Relaxed structures: SrCaS2O8

In SrCaS2O8, one O atom in 24 (1-fold site) was replaced by N, F or Cl. All runs used one cell of 36 atoms, in which the atoms and the lattice relaxed.

SrCaS2O8 (P-3m1), relaxed in r2SCAN:
{"group": "P-3m1", "cell": {"a": 5.276, "c": 7.377}, "sites": [["Ca", "1b", 0, 0, 0.5], ["O", "2d", "1/3", "2/3", 0.9854], ["O", "6i", 0.1807, 0.3614, 0.7188], ["S", "2d", "1/3", "2/3", 0.7862], ["Sr", "1a", 0, 0, 0]]}

SrCaS2O8 (P-3m1), relaxed in PBEsol:
{"group": "P-3m1", "cell": {"a": 5.265, "c": 7.356}, "sites": [["Ca", "1b", 0, 0, 0.5], ["O", "2d", "1/3", "2/3", 0.9875], ["O", "6i", 0.1795, 0.359, 0.719], ["S", "2d", "1/3", "2/3", 0.7869], ["Sr", "1a", 0, 0, 0]]}

SrCaS2O8 (P-3m1), relaxed in r2SCAN+D3(BJ)-ATM:
{"group": "P-3m1", "cell": {"a": 5.262, "c": 7.342}, "sites": [["Ca", "1b", 0, 0, 0.5], ["O", "2d", "1/3", "2/3", 0.0129], ["O", "6i", 0.1805, 0.3609, 0.2808], ["S", "2d", "1/3", "2/3", 0.213], ["Sr", "1a", 0, 0, 0]]}

SrCaS2O8 (P-3m1), relaxed in PBE0:
{"group": "P-3m1", "cell": {"a": 5.284, "c": 7.421}, "sites": [["Ca", "1b", 0, 0, 0.5], ["O", "2d", "1/3", "2/3", 0.019], ["O", "6i", 0.1814, 0.3628, 0.2823], ["S", "2d", "1/3", "2/3", 0.2161], ["Sr", "1a", 0, 0, 0]]}

N substituting for O (1-fold site) in SrCaS2O8 (P-3m1), 1 in 24, spin-polarized, relaxed in r2SCAN:
{"group": "R3", "cell": {"a": 9.143, "c": 22.193}, "sites": [["Ca", "9b", 0.0007, 0.6639, 0.1664], ["N", "3a", 0, 0, 0.3305], ["O", "3a", 0, 0, 0.6621], ["O", "3a", 0, 0, 0.9948], ["O", "9b", 0, 0.8474, 0.5735], ["O", "9b", 0.0005, 0.3305, 0.0052], ["O", "9b", 0.0006, 0.8477, 0.9062], ["O", "9b", 0.0008, 0.4857, 0.7613], ["O", "9b", 0.1529, 0.3352, 0.4266], ["O", "9b", 0.1529, 0.1525, 0.2378], ["O", "9b", 0.154, 0.3338, 0.7604], ["S", "3a", 0, 0, 0.2606], ["S", "3a", 0, 0, 0.596], ["S", "3a", 0, 0, 0.9286], ["S", "9b", 0.0015, 0.3342, 0.7382], ["Sr", "9b", 0.0006, 0.665, 0.667]]}

N substituting for O (1-fold site) in SrCaS2O8 (P-3m1), 1 in 24, spin-polarized, relaxed in PBEsol:
{"group": "R3", "cell": {"a": 9.122, "c": 22.129}, "sites": [["Ca", "9b", 0.0042, 0.6702, 0.8331], ["N", "3a", 0, 0, 0.6638], ["O", "3a", 0, 0, 0.3295], ["O", "3a", 0, 0, 0.9963], ["O", "9b", 0.0011, 0.4869, 0.0956], ["O", "9b", 0.0018, 0.8471, 0.2402], ["O", "9b", 0.0074, 0.3358, 0.3379], ["O", "9b", 0.154, 0.3361, 0.7604], ["O", "9b", 0.1544, 0.1535, 0.907], ["O", "9b", 0.1544, 0.153, 0.5704], ["O", "9b", 0.1561, 0.3343, 0.092], ["S", "3a", 0, 0, 0.2628], ["S", "3a", 0, 0, 0.5935], ["S", "3a", 0, 0, 0.9297], ["S", "9b", 0.0004, 0.3322, 0.4046], ["Sr", "9b", 0.0074, 0.6692, 0.3336]]}

N substituting for O (1-fold site) in SrCaS2O8 (P-3m1), 1 in 24, spin-polarized, relaxed in r2SCAN+D3(BJ)-ATM:
{"group": "R3", "cell": {"a": 9.118, "c": 22.08}, "sites": [["Ca", "9b", 0.0007, 0.6638, 0.4997], ["N", "3a", 0, 0, 0.6643], ["O", "3a", 0, 0, 0.3287], ["O", "3a", 0, 0, 0.9961], ["O", "9b", 0.0003, 0.4859, 0.0944], ["O", "9b", 0.0005, 0.3304, 0.338], ["O", "9b", 0.0008, 0.8476, 0.2397], ["O", "9b", 0.153, 0.1528, 0.907], ["O", "9b", 0.153, 0.1528, 0.5711], ["O", "9b", 0.1532, 0.3352, 0.7597], ["O", "9b", 0.1541, 0.3341, 0.0938], ["S", "3a", 0, 0, 0.2622], ["S", "3a", 0, 0, 0.5941], ["S", "3a", 0, 0, 0.9297], ["S", "9b", 0.0014, 0.3343, 0.0712], ["Sr", "9b", 0.0003, 0.6648, 0.0002]]}

F substituting for O (1-fold site) in SrCaS2O8 (P-3m1), 1 in 24, spin-polarized, relaxed in r2SCAN:
{"group": "R3", "cell": {"a": 9.137, "c": 22.27}, "sites": [["Ca", "9b", 0.0122, 0.6765, 0.4987], ["F", "3a", 0, 0, 0.3541], ["O", "3a", 0, 0, 0.6623], ["O", "3a", 0, 0, 0.996], ["O", "9b", 0.004, 0.4859, 0.7644], ["O", "9b", 0.004, 0.8492, 0.9076], ["O", "9b", 0.0199, 0.3442, 0.0053], ["O", "9b", 0.1527, 0.3425, 0.4274], ["O", "9b", 0.1558, 0.1504, 0.574], ["O", "9b", 0.1573, 0.1513, 0.2325], ["O", "9b", 0.1602, 0.3378, 0.7546], ["S", "3a", 0, 0, 0.2525], ["S", "3a", 0, 0, 0.5964], ["S", "3a", 0, 0, 0.9303], ["S", "9b", 0.0005, 0.3297, 0.071], ["Sr", "9b", 0.021, 0.6687, 0.0007]]}

F substituting for O (1-fold site) in SrCaS2O8 (P-3m1), 1 in 24, spin-polarized, relaxed in PBEsol:
{"group": "R3", "cell": {"a": 9.122, "c": 22.183}, "sites": [["Ca", "9b", 0.0117, 0.6759, 0.4988], ["F", "3a", 0, 0, 0.3539], ["O", "3a", 0, 0, 0.6629], ["O", "3a", 0, 0, 0.9968], ["O", "9b", 0.0031, 0.8477, 0.9076], ["O", "9b", 0.0036, 0.4867, 0.7645], ["O", "9b", 0.0218, 0.3455, 0.0045], ["O", "9b", 0.1542, 0.3426, 0.4273], ["O", "9b", 0.1565, 0.1518, 0.5739], ["O", "9b", 0.1585, 0.1523, 0.233], ["O", "9b", 0.161, 0.3377, 0.7542], ["S", "3a", 0, 0, 0.2536], ["S", "3a", 0, 0, 0.5966], ["S", "3a", 0, 0, 0.9305], ["S", "9b", 0.0009, 0.3303, 0.0708], ["Sr", "9b", 0.0213, 0.6694, 0.0006]]}

F substituting for O (1-fold site) in SrCaS2O8 (P-3m1), 1 in 24, spin-polarized, relaxed in r2SCAN+D3(BJ)-ATM:
{"group": "R3", "cell": {"a": 9.11, "c": 22.155}, "sites": [["Ca", "9b", 0.0123, 0.6765, 0.4987], ["F", "3a", 0, 0, 0.3549], ["O", "3a", 0, 0, 0.6629], ["O", "3a", 0, 0, 0.9969], ["O", "9b", 0.0022, 0.848, 0.908], ["O", "9b", 0.0035, 0.4857, 0.7642], ["O", "9b", 0.0197, 0.3443, 0.0047], ["O", "9b", 0.1535, 0.3441, 0.4273], ["O", "9b", 0.1569, 0.1497, 0.5741], ["O", "9b", 0.1588, 0.1503, 0.2325], ["O", "9b", 0.1615, 0.3388, 0.7543], ["S", "3a", 0, 0, 0.2526], ["S", "3a", 0, 0, 0.5967], ["S", "3a", 0, 0, 0.9308], ["S", "9b", 0.0001, 0.3293, 0.0707], ["Sr", "9b", 0.0209, 0.6681, 0.0006]]}

F substituting for O (1-fold site) in SrCaS2O8 (P-3m1), 1 in 24, spin-polarized, relaxed in PBE0:
{"group": "R3", "cell": {"a": 9.154, "c": 22.413}, "sites": [["Ca", "9b", 0.0118, 0.6765, 0.4988], ["F", "3a", 0, 0, 0.3521], ["O", "3a", 0, 0, 0.6607], ["O", "3a", 0, 0, 0.9942], ["O", "9b", 0.0041, 0.8501, 0.9069], ["O", "9b", 0.0047, 0.4852, 0.765], ["O", "9b", 0.0206, 0.3443, 0.0069], ["O", "9b", 0.1518, 0.3416, 0.4277], ["O", "9b", 0.1546, 0.1499, 0.5735], ["O", "9b", 0.1563, 0.1506, 0.2323], ["O", "9b", 0.1588, 0.3366, 0.7549], ["S", "3a", 0, 0, 0.2518], ["S", "3a", 0, 0, 0.5956], ["S", "3a", 0, 0, 0.9292], ["S", "9b", 0.0005, 0.3299, 0.0718], ["Sr", "9b", 0.0219, 0.6697, 0.001]]}

F substituting for O (1-fold site) in SrCaS2O8 (P-3m1), 1 in 24, spin-polarized, relaxed in HSE06:
{"group": "R3", "cell": {"a": 9.159, "c": 22.428}, "sites": [["Ca", "9b", 0.0118, 0.6766, 0.4988], ["F", "3a", 0, 0, 0.3519], ["O", "3a", 0, 0, 0.6606], ["O", "3a", 0, 0, 0.9941], ["O", "9b", 0.004, 0.8501, 0.9068], ["O", "9b", 0.0047, 0.4852, 0.765], ["O", "9b", 0.0207, 0.3443, 0.007], ["O", "9b", 0.1518, 0.3416, 0.4278], ["O", "9b", 0.1545, 0.1498, 0.5734], ["O", "9b", 0.1563, 0.1505, 0.2323], ["O", "9b", 0.1588, 0.3366, 0.7549], ["S", "3a", 0, 0, 0.2517], ["S", "3a", 0, 0, 0.5956], ["S", "3a", 0, 0, 0.9291], ["S", "9b", 0.0005, 0.3299, 0.0719], ["Sr", "9b", 0.022, 0.6698, 0.001]]}

Cl substituting for O (1-fold site) in SrCaS2O8 (P-3m1), 1 in 24, spin-polarized, relaxed in r2SCAN:
{"group": "R3", "cell": {"a": 9.204, "c": 22.425}, "sites": [["Ca", "9b", 0.0063, 0.6565, 0.498], ["Cl", "3a", 0, 0, 0.6973], ["O", "3a", 0, 0, 0.3252], ["O", "3a", 0, 0, 0.9961], ["O", "9b", 0.0082, 0.4835, 0.0977], ["O", "9b", 0.0177, 0.3482, 0.0068], ["O", "9b", 0.1529, 0.1511, 0.9084], ["O", "9b", 0.1539, 0.3481, 0.7583], ["O", "9b", 0.154, 0.1497, 0.2377], ["O", "9b", 0.1588, 0.1489, 0.5627], ["O", "9b", 0.163, 0.3356, 0.0939], ["S", "3a", 0, 0, 0.2595], ["S", "3a", 0, 0, 0.5822], ["S", "3a", 0, 0, 0.9308], ["S", "9b", 0.0113, 0.3365, 0.0724], ["Sr", "9b", 0.0017, 0.68, 0.3337]]}

Cl substituting for O (1-fold site) in SrCaS2O8 (P-3m1), 1 in 24, spin-polarized, relaxed in PBEsol:
{"group": "R3", "cell": {"a": 9.179, "c": 22.353}, "sites": [["Ca", "9b", 0.0063, 0.6571, 0.1648], ["Cl", "3a", 0, 0, 0.3637], ["O", "3a", 0, 0, 0.6636], ["O", "3a", 0, 0, 0.9924], ["O", "9b", 0.0069, 0.4844, 0.7645], ["O", "9b", 0.0182, 0.3501, 0.6727], ["O", "9b", 0.1535, 0.153, 0.5752], ["O", "9b", 0.1551, 0.1509, 0.9043], ["O", "9b", 0.1554, 0.3471, 0.4244], ["O", "9b", 0.1599, 0.1504, 0.2301], ["O", "9b", 0.1632, 0.3353, 0.7605], ["S", "3a", 0, 0, 0.2501], ["S", "3a", 0, 0, 0.5978], ["S", "3a", 0, 0, 0.9262], ["S", "9b", 0.0105, 0.3366, 0.7387], ["Sr", "9b", 0.0018, 0.6819, 0.0004]]}

Cl substituting for O (1-fold site) in SrCaS2O8 (P-3m1), 1 in 24, spin-polarized, relaxed in r2SCAN+D3(BJ)-ATM:
{"group": "R3", "cell": {"a": 9.179, "c": 22.278}, "sites": [["Ca", "9b", 0.0063, 0.6564, 0.498], ["Cl", "3a", 0, 0, 0.6982], ["O", "3a", 0, 0, 0.3259], ["O", "3a", 0, 0, 0.9969], ["O", "9b", 0.0086, 0.4836, 0.0977], ["O", "9b", 0.0164, 0.348, 0.006], ["O", "9b", 0.154, 0.1503, 0.9086], ["O", "9b", 0.1544, 0.3489, 0.7583], ["O", "9b", 0.1546, 0.1495, 0.2378], ["O", "9b", 0.1601, 0.1479, 0.5631], ["O", "9b", 0.1639, 0.3358, 0.0933], ["S", "3a", 0, 0, 0.2598], ["S", "3a", 0, 0, 0.5826], ["S", "3a", 0, 0, 0.9312], ["S", "9b", 0.0115, 0.3365, 0.072], ["Sr", "9b", 0.0031, 0.6798, 0.3336]]}

Cl substituting for O (1-fold site) in SrCaS2O8 (P-3m1), 1 in 24, spin-polarized, relaxed in PBE0:
{"group": "R3", "cell": {"a": 9.216, "c": 22.647}, "sites": [["Ca", "9b", 0.0162, 0.6766, 0.5019], ["Cl", "3a", 0, 0, 0.9725], ["O", "3a", 0, 0, 0.3434], ["O", "3a", 0, 0, 0.6725], ["O", "9b", 0.0017, 0.4944, 0.9046], ["O", "9b", 0.0034, 0.8505, 0.4294], ["O", "9b", 0.0052, 0.3176, 0.3245], ["O", "9b", 0.0065, 0.8503, 0.1049], ["O", "9b", 0.013, 0.4862, 0.2416], ["O", "9b", 0.1495, 0.3404, 0.9021], ["O", "9b", 0.152, 0.1505, 0.7588], ["S", "3a", 0, 0, 0.0858], ["S", "3a", 0, 0, 0.4082], ["S", "3a", 0, 0, 0.7369], ["S", "9b", 0.0033, 0.3444, 0.9266], ["Sr", "9b", 0.002, 0.6832, 0.3324]]}

Cl substituting for O (1-fold site) in SrCaS2O8 (P-3m1), 1 in 24, spin-polarized, relaxed in HSE06:
{"group": "R3", "cell": {"a": 9.221, "c": 22.67}, "sites": [["Ca", "9b", 0.0163, 0.6765, 0.5019], ["Cl", "3a", 0, 0, 0.9728], ["O", "3a", 0, 0, 0.3435], ["O", "3a", 0, 0, 0.6726], ["O", "9b", 0.0017, 0.4943, 0.9045], ["O", "9b", 0.0035, 0.8507, 0.4295], ["O", "9b", 0.0055, 0.3175, 0.3243], ["O", "9b", 0.0065, 0.8503, 0.105], ["O", "9b", 0.013, 0.4861, 0.2416], ["O", "9b", 0.1494, 0.3403, 0.9021], ["O", "9b", 0.1519, 0.1504, 0.7589], ["S", "3a", 0, 0, 0.0859], ["S", "3a", 0, 0, 0.4083], ["S", "3a", 0, 0, 0.7369], ["S", "9b", 0.0032, 0.3444, 0.9265], ["Sr", "9b", 0.0024, 0.6837, 0.3324]]}
